Relaxed structures: YSc3InN5

In YSc3InN5, every Y atom was replaced by Ga or La. Each began in the structure of YSc3InN5, and the atoms and the lattice relaxed within its symmetry.

YSc3InN5 (Imm2), relaxed in HSE06:
{"group": "Imm2", "cell": {"a": 3.253, "b": 4.613, "c": 16.263}, "sites": [["In", "2a", 0, 0, 0.2028], ["N", "2b", 0, 0.5, 0.2074], ["N", "2b", 0, 0.5, 0.3994], ["N", "2b", 0, 0.5, 0.5934], ["N", "2b", 0, 0.5, 0.8041], ["N", "2b", 0, 0.5, 0.9942], ["Sc", "2a", 0, 0, 0.3989], ["Sc", "2a", 0, 0, 0.8031], ["Sc", "2a", 0, 0, 0.9963], ["Y", "2a", 0, 0, 0.6005]]}

GaSc3InN5 (Imm2), relaxed in PBEsol:
{"group": "Imm2", "cell": {"a": 3.164, "b": 4.497, "c": 15.625}, "sites": [["Ga", "2a", 0, 0, 0.5975], ["In", "2a", 0, 0, 0.1997], ["N", "2b", 0, 0.5, 0.0032], ["N", "2b", 0, 0.5, 0.193], ["N", "2b", 0, 0.5, 0.3984], ["N", "2b", 0, 0.5, 0.5968], ["N", "2b", 0, 0.5, 0.8063], ["Sc", "2a", 0, 0, 0.0031], ["Sc", "2a", 0, 0, 0.4024], ["Sc", "2a", 0, 0, 0.7996]]}

LaSc3InN5 (Imm2), unstable to distortion according to a learned potential, relaxed in PBEsol:
{"group": "Imm2", "cell": {"a": 3.305, "b": 4.557, "c": 17.147}, "sites": [["In", "2a", 0, 0, 0.2172], ["La", "2a", 0, 0, 0.6036], ["N", "2b", 0, 0.5, 0.2161], ["N", "2b", 0, 0.5, 0.3955], ["N", "2b", 0, 0.5, 0.5751], ["N", "2b", 0, 0.5, 0.8057], ["N", "2b", 0, 0.5, 0.9851], ["Sc", "2a", 0, 0, 0.4021], ["Sc", "2a", 0, 0, 0.809], ["Sc", "2a", 0, 0, 0.9906]]}

LaSc3InN5 (Imm2), unstable to distortion according to a learned potential, relaxed in r2SCAN:
{"group": "Imm2", "cell": {"a": 3.331, "b": 4.578, "c": 17.327}, "sites": [["In", "2a", 0, 0, 0.2187], ["La", "2a", 0, 0, 0.6036], ["N", "2b", 0, 0.5, 0.2162], ["N", "2b", 0, 0.5, 0.3952], ["N", "2b", 0, 0.5, 0.5747], ["N", "2b", 0, 0.5, 0.8049], ["N", "2b", 0, 0.5, 0.9842], ["Sc", "2a", 0, 0, 0.4027], ["Sc", "2a", 0, 0, 0.809], ["Sc", "2a", 0, 0, 0.9907]]}

LaSc3InN5 (Imm2), held on the lattice of YSc3InN5, relaxed in HSE06:
{"group": "Imm2", "cell": {"a": 3.253, "b": 4.613, "c": 16.263}, "sites": [["In", "2a", 0, 0, 0.2077], ["La", "2a", 0, 0, 0.6037], ["N", "2b", 0, 0.5, 0.2166], ["N", "2b", 0, 0.5, 0.3992], ["N", "2b", 0, 0.5, 0.5866], ["N", "2b", 0, 0.5, 0.8024], ["N", "2b", 0, 0.5, 0.9863], ["Sc", "2a", 0, 0, 0.3982], ["Sc", "2a", 0, 0, 0.8069], ["Sc", "2a", 0, 0, 0.9923]]}

LaSc3InN5 (Imm2), held on the lattice of YSc3InN5, relaxed in PBEsol:
{"group": "Imm2", "cell": {"a": 3.245, "b": 4.593, "c": 16.213}, "sites": [["In", "2a", 0, 0, 0.2078], ["La", "2a", 0, 0, 0.604], ["N", "2b", 0, 0.5, 0.217], ["N", "2b", 0, 0.5, 0.3988], ["N", "2b", 0, 0.5, 0.5847], ["N", "2b", 0, 0.5, 0.8034], ["N", "2b", 0, 0.5, 0.9865], ["Sc", "2a", 0, 0, 0.3983], ["Sc", "2a", 0, 0, 0.8076], ["Sc", "2a", 0, 0, 0.9919]]}

LaSc3InN5 (Imm2), held on the lattice of YSc3InN5, relaxed in r2SCAN:
{"group": "Imm2", "cell": {"a": 3.263, "b": 4.625, "c": 16.311}, "sites": [["In", "2a", 0, 0, 0.2079], ["La", "2a", 0, 0, 0.6038], ["N", "2b", 0, 0.5, 0.2171], ["N", "2b", 0, 0.5, 0.3992], ["N", "2b", 0, 0.5, 0.5861], ["N", "2b", 0, 0.5, 0.8025], ["N", "2b", 0, 0.5, 0.986], ["Sc", "2a", 0, 0, 0.3983], ["Sc", "2a", 0, 0, 0.8071], ["Sc", "2a", 0, 0, 0.992]]}
